Computed properties of Ca2GaSbO6 (P4/mmm)

This crystal was derived from Ba2GaVO6 (Pmm2; itself made from PbTiO3 by substitution) by replacing V by Sb, then replacing Ba by Ca.

PBE: plane-wave DFT, gave the structure
HSE06: hybrid DFT, at the PBE geometry
MACE-MPA-0: machine-learned potential, relaxed for itself
r2SCAN: meta-GGA DFT, relaxed for itself

Computing times, on virtual CPUs of a shared Intel Xeon (Granite Rapids) server
Method | k-points | One run
PBE | 7×4×7 | 15 s on 1 CPU
r2SCAN | 7×4×7 | 23 s on 1 CPU
HSE06 | 4×2×4 | 2.3 min on 1 CPU
MACE-MPA-0 | n/a | under 1 s on 1 CPU
One run is the wall time to compute the 10-atom cell from scratch, at fixed geometry with those k-points, plus any analysis of its bands, orbitals and charges, which differs between methods.

A machine-learned potential finds that this structure, once disturbed, distorts and gains at least 107 meV per atom.

The crystal is tetragonal (P4/mmm). Its primitive cell in POSCAR format:
Ca2GaSbO6
1.0
3.9217 0 0
0 7.985 0
0 0 3.9217
O Sb Ga Ca
6 1 1 2
Direct
0.5 0.7452 0.462
0 0 0.462
0.5 0 0.962
0.5 0.2548 0.462
0 0.5 0.462
0.5 0.5 0.962
0.5 0.5 0.462
0.5 0 0.462
0 0.7919 0.962
0 0.2081 0.962

Sb has 6 O at 1.96 Å.

At 0 K, PBE finds it unstable against strain.

Property | Method and value
Band gap (eV) | PBE gives 0.99, HSE06 gives 2.51, r2SCAN gives 2.05
Formation energy (eV/atom) | PBE gives −2.075, MACE-MPA-0 gives −2.280, r2SCAN gives −2.366
Volume per atom (Å³) | PBE gives 12.28, MACE-MPA-0 gives 12.35, r2SCAN gives 11.82
Harmonic-mean electron mass (m_e) | PBE gives 0.216
Highest TO phonon at Γ (cm⁻¹) | PBE gives 771, MACE-MPA-0 gives 795

In PBE the gap is indirect; the valence edge is mainly O p; the conduction edge is mainly Sb s, Ga s and O s.